Relaxed structures: Nb3Rh

In Nb3Rh, a fraction x of the Rh atoms was replaced by Ir. Every composition used one cell of 8 atoms with 2 of these sites, and the atoms and the lattice relaxed.

Nb3Rh (Pm-3n), relaxed in SCAN+rVV10 (VASP):
{"group": "Pm-3n", "cell": {"a": 5.123}, "sites": [["Nb", "6c", 0, 0.5, 0.25], ["Rh", "2a", 0, 0, 0]]}

Nb6IrRh (Pm-3), relaxed in PBEsol (Quantum ESPRESSO):
{"group": "Pm-3", "cell": {"a": 5.108}, "sites": [["Ir", "1a", 0, 0, 0], ["Nb", "6f", 0, 0.5, 0.2497], ["Rh", "1b", 0.5, 0.5, 0.5]]}

Nb6IrRh (Pm-3), relaxed in LDA (ABINIT):
{"group": "Pm-3", "cell": {"a": 5.079}, "sites": [["Ir", "1a", 0, 0, 0], ["Nb", "6f", 0, 0.5, 0.2496], ["Rh", "1b", 0.5, 0.5, 0.5]]}

Nb6IrRh (Pm-3), relaxed in SCAN+rVV10 (VASP):
{"group": "Pm-3", "cell": {"a": 5.118}, "sites": [["Ir", "1a", 0, 0, 0], ["Nb", "6f", 0, 0.5, 0.2493], ["Rh", "1b", 0.5, 0.5, 0.5]]}

Nb3Ir (Pm-3n), relaxed in SCAN+rVV10 (VASP):
{"group": "Pm-3n", "cell": {"a": 5.114}, "sites": [["Ir", "2a", 0, 0, 0], ["Nb", "6c", 0, 0.5, 0.25]]}
